Relaxed structures: CuO

In CuO, one Cu atom in 16 was replaced by Ti, Mo or W. All runs used one cell of 32 atoms, in which the atoms and the lattice relaxed.

Ti substituting for Cu in CuO (P42/mmc), 1 in 16, spin-polarized, relaxed in r2SCAN:
32
Lattice="-4.4678 -4.0812 4.8684 3.6822 -4.1052 5.5045 -4.4916 4.1052 4.8666" pbc="T T T"
O -2.361 -2.053 3.724
O 1.731 -2.072 4.052
Cu -3.452 1.048 4.94
Ti -3.317 -3.196 4.951
Cu -1.415 -0.995 5.099
Cu 0.607 -3.085 5.257
O -4.561 0.02 6.146
O -4.556 -4.056 6.155
O -2.563 -2.053 6.311
O -0.512 -4.088 6.477
O 1.53 -2.072 6.621
Cu -5.708 1.028 7.342
Cu -5.697 -3.041 7.383
Cu -3.676 -1.009 7.541
Cu -3.641 -5.101 7.564
Cu -1.626 -3.077 7.722
Cu 0.412 -5.115 7.84
O -6.819 -2.012 8.587
O -4.801 0.017 8.745
O -4.777 -4.07 8.753
O -2.752 -2.035 8.911
O -0.678 -4.085 9.082
Cu -5.901 -1.008 9.966
Cu -3.859 -3.058 10.126
Cu -1.805 -5.122 10.286
Cu -1.85 -1.026 10.282
O -7.022 -2.012 11.186
O -4.979 -4.07 11.34
O -2.954 -2.035 11.498
Cu -6.1 -3.041 12.549
Cu -4.041 -5.101 12.69
O -5.163 -4.056 13.94

Ti substituting for Cu in CuO (P42/mmc), 1 in 16, spin-polarized, relaxed in PBEsol (doubtful):
32
Lattice="-4.4501 -4.0664 4.8056 3.7069 -4.1227 5.4422 -4.5063 4.1227 4.8012" pbc="T T T"
O -2.367 -2.095 3.681
O 1.758 -2.085 3.989
Ti -3.741 -2.747 4.854
Cu -3.456 1.044 4.876
Cu -1.412 -1.047 5.035
Cu 0.643 -3.086 5.196
O -4.488 -4.027 6.075
O -4.555 0.026 6.084
O -2.565 -2.095 6.225
O -0.474 -4.101 6.387
O 1.558 -2.085 6.561
Cu -5.653 -3.031 7.311
Cu -5.703 1.034 7.275
Cu -3.597 -5.1 7.443
Cu -3.659 -1.028 7.466
Cu -1.597 -3.089 7.599
Cu 0.452 -5.151 7.727
O -6.795 -2.002 8.49
O -4.782 0.022 8.647
O -4.726 -4.087 8.651
O -2.708 -2.058 8.809
O -0.647 -4.097 8.954
Cu -5.884 -0.994 9.839
Cu -3.828 -3.061 10
Cu -1.826 -5.068 10.156
Cu -1.782 -1.018 10.159
O -6.994 -2.002 11.03
O -4.924 -4.087 11.193
O -2.906 -2.058 11.35
Cu -6.048 -3.031 12.373
Cu -3.997 -5.1 12.561
O -5.089 -4.027 13.774

Mo substituting for Cu in CuO (P42/mmc), 1 in 16, spin-polarized, relaxed in r2SCAN:
{"group": "Fmmm", "cell": {"a": 10.442, "b": 11.567, "c": 11.595}, "sites": [["Cu", "4b", 0, 0, 0.5], ["Cu", "8c", 0, 0.25, 0.25], ["Cu", "8h", 0, 0.2467, 0.5], ["Cu", "8i", 0, 0, 0.244], ["Cu", "32p", 0.2468, 0.126, 0.3736], ["Mo", "4a", 0, 0, 0], ["O", "16o", 0.1244, 0.1242, 0.5], ["O", "16o", 0.1291, 0.1255, 0], ["O", "32p", 0.1247, 0.1252, 0.2476]]}

Mo substituting for Cu in CuO (P42/mmc), 1 in 16, spin-polarized, relaxed in PBEsol (doubtful):
{"group": "Fmmm", "cell": {"a": 10.345, "b": 11.551, "c": 11.59}, "sites": [["Cu", "4a", 0, 0, 0], ["Cu", "8c", 0, 0.25, 0.25], ["Cu", "8h", 0, 0.2482, 0.5], ["Cu", "8i", 0, 0, 0.2662], ["Cu", "32p", 0.245, 0.1252, 0.1269], ["Mo", "4b", 0, 0, 0.5], ["O", "16o", 0.1228, 0.124, 0], ["O", "16o", 0.1306, 0.1209, 0.5], ["O", "32p", 0.1239, 0.1261, 0.2542]]}

W substituting for Cu in CuO (P42/mmc), 1 in 16, relaxed in r2SCAN:
{"group": "Fmmm", "cell": {"a": 10.408, "b": 11.595, "c": 11.656}, "sites": [["Cu", "4b", 0, 0, 0.5], ["Cu", "8c", 0, 0.25, 0.25], ["Cu", "8h", 0, 0.2481, 0.5], ["Cu", "8i", 0, 0, 0.2329], ["Cu", "32p", 0.2452, 0.1249, 0.3728], ["O", "16o", 0.1241, 0.1227, 0.5], ["O", "16o", 0.1277, 0.1196, 0], ["O", "32p", 0.124, 0.1267, 0.2466], ["W", "4a", 0, 0, 0]]}

W substituting for Cu in CuO (P42/mmc), 1 in 16, relaxed in PBEsol:
{"group": "Fmmm", "cell": {"a": 10.354, "b": 11.566, "c": 11.631}, "sites": [["Cu", "4a", 0, 0, 0], ["Cu", "8c", 0, 0.25, 0.25], ["Cu", "8h", 0, 0.2498, 0.5], ["Cu", "8i", 0, 0, 0.2697], ["Cu", "32p", 0.2447, 0.1249, 0.127], ["O", "16o", 0.1233, 0.1235, 0], ["O", "16o", 0.1293, 0.1198, 0.5], ["O", "32p", 0.1241, 0.1265, 0.2541], ["W", "4b", 0, 0, 0.5]]}
